Relaxed structures: HfSnSe4

In a sheet of HfSnSe4, every Hf atom was replaced by Ti, Ge or Zr. Each began in the structure of HfSnSe4, and the atoms and the in-plane lattice relaxed within its symmetry.

A sheet of HfSnSe4, relaxed in LDA (VASP):
6
Lattice="3.666 0 0 0 6.6164 0 0 0 16.1735" pbc="T T F"
Se 0 2.153 6.513
Se 1.833 5.569 6.507
Hf 0 0 8.087
Sn 1.833 3.308 8.087
Se 1.833 1.048 9.667
Se 0 4.464 9.661

A sheet of TiSnSe4, relaxed in LDA (VASP):
6
Lattice="3.5559 0 0 0 6.4685 0 0 0 16.1432" pbc="T T F"
Se 0 1.998 6.502
Se 1.778 5.485 6.543
Ti 0 0 8.072
Sn 1.778 3.234 8.072
Se 1.778 0.983 9.601
Se 0 4.471 9.641

A sheet of GeSnSe4, relaxed in LDA (VASP):
6
Lattice="3.6617 0 0 0 6.3554 0 0 0 16.0989" pbc="T T F"
Se 0 2.017 6.493
Se 1.831 5.381 6.529
Ge 0 0 8.049
Sn 1.831 3.178 8.049
Se 1.831 0.975 9.57
Se 0 4.338 9.606

A sheet of TiSnSe4, held on the lattice of HfSnSe4, relaxed in LDA (VASP):
6
Lattice="3.6662 0 0 0 6.6164 0 0 0 16.1735" pbc="T T F"
Se 0 2.053 6.563
Se 1.833 5.623 6.599
Ti 0 0 8.087
Sn 1.833 3.308 8.087
Se 1.833 0.994 9.574
Se 0 4.563 9.61
